Relaxed structures: Mg3ZnO4

One point defect at a time was put into Mg3ZnO4: O vacancy (next to 3 Mg and 3 Zn); Zn-on-Mg antisite (site 2 of 2); Zn vacancy. The perfect cell has 32 atoms. Its lattice was held, and the atoms relaxed.

A neutral O vacancy (next to 3 Mg and 3 Zn) in Mg3ZnO4 (R-3m), 32-atom cell, relaxed in PBEsol (VASP):
{"group": "R3m", "cell": {"a": 5.983, "c": 29.222}, "sites": [["Mg", "3a", 0, 0, 0.0001], ["Mg", "3a", 0, 0, 0.2506], ["Mg", "3a", 0, 0, 0.7511], ["Mg", "9b", 0.1674, 0.3347, 0.3329], ["Mg", "9b", 0.1685, 0.3371, 0.583], ["Mg", "9b", 0.1709, 0.3419, 0.0824], ["O", "3a", 0, 0, 0.3742], ["O", "3a", 0, 0, 0.6263], ["O", "3a", 0, 0, 0.8745], ["O", "9b", 0.0012, 0.5006, 0.6257], ["O", "9b", 0.0031, 0.5015, 0.1234], ["O", "9b", 0.1679, 0.3358, 0.7093], ["O", "9b", 0.1682, 0.3364, 0.2112], ["Zn", "3a", 0, 0, 0.5012], ["Zn", "9b", 0.1783, 0.3565, 0.8316]]}

A neutral Zn-on-Mg antisite (site 2 of 2) in Mg3ZnO4 (R-3m), 32-atom cell, relaxed in PBEsol (VASP):
{"group": "R-3m", "cell": {"a": 5.983, "c": 29.222}, "sites": [["Mg", "6c", 0, 0, 0.2496], ["Mg", "9e", 0, 0.5, 0], ["Mg", "18h", 0.0004, 0.5002, 0.7496], ["O", "6c", 0, 0, 0.1235], ["O", "6c", 0, 0, 0.3748], ["O", "18h", 0.0003, 0.5002, 0.1237], ["O", "18h", 0.004, 0.502, 0.3754], ["Zn", "3a", 0, 0, 0], ["Zn", "3b", 0, 0, 0.5], ["Zn", "9d", 0, 0.5, 0.5]]}
